Computed properties of K2NaTaO8 (I-42m)

This crystal was modelled from K3VO8 (I-42m) by replacing 33.3% of the K by Na in an ordered pattern, then replacing V by Ta.

Method
Our DFT code relaxed the cell in r2SCAN, with our DFT code's soft PAW datasets, plane waves to 500 eV, Gaussian smearing of 0.02 eV. That geometry also served for the hybrid HSE06 (our DFT code). A copy was also relaxed with PBEsol (our DFT code).

Computing times, on virtual CPUs of a shared AMD EPYC server
Method | k-points | One run
r2SCAN (our DFT code) | 6×6×6 | 45 s on 1 CPU
PBEsol (our DFT code) | 6×6×6 | 31 s on 1 CPU
r2SCAN (our DFT code, second run) | 6×6×6 | 34 s on 1 CPU
mTASK (VASP) | 6×6×6 | not given
HSE06 (our DFT code) | 3×3×3 | 37 s on 1 CPU
DD-RSH-CAM (our DFT code) | 3×3×3 | 54 s on 1 CPU
One run is the wall time to compute the 12-atom cell from scratch, at fixed geometry with those k-points, plus any analysis of its bands, orbitals and charges, which differs between methods. One run of DD-RSH-CAM (our DFT code) leaves out the run for its permittivity.

Structure
data_K2NaTaO8
_symmetry_space_group_name_H-M 'I-42m'
_symmetry_Int_Tables_number 121
_cell_length_a 6.68
_cell_length_b 6.68
_cell_length_c 7.498
_cell_angle_alpha 90
_cell_angle_beta 90
_cell_angle_gamma 90
loop_
_atom_site_label
_atom_site_fract_x
_atom_site_fract_y
_atom_site_fract_z
O1 0.139 0.139 0.3004
O2 0.2178 0.2178 0.4739
Na1 0 0 0
K1 0 0.5 0.25
Ta1 0 0 0.5

Properties
Property | Method and value
Band gap (eV) | r2SCAN gives 3.69, HSE06 gives 5.29, PBEsol gives 3.01
Formation energy (eV/atom) | r2SCAN gives −1.523, PBEsol gives −1.445
Volume per atom (Å³) | r2SCAN gives 13.94, PBEsol gives 13.97
Mean static permittivity | r2SCAN gives 14.9
Harmonic-mean electron mass (m_e) | r2SCAN gives 1.441, PBEsol gives 1.401

In r2SCAN the gap is indirect; the valence edge is mainly O p; the conduction edge is mainly O p. mTASK in the program VASP disagrees on the harmonic-mean electron mass, giving 5.692 m_e. The hybrid DD-RSH-CAM in our DFT code disagrees on the band gap, giving 8.47 eV.

Stability
At 0 K, r2SCAN finds no imaginary vibration at the zone centre, though PBEsol finds almost no stiffness against one strain.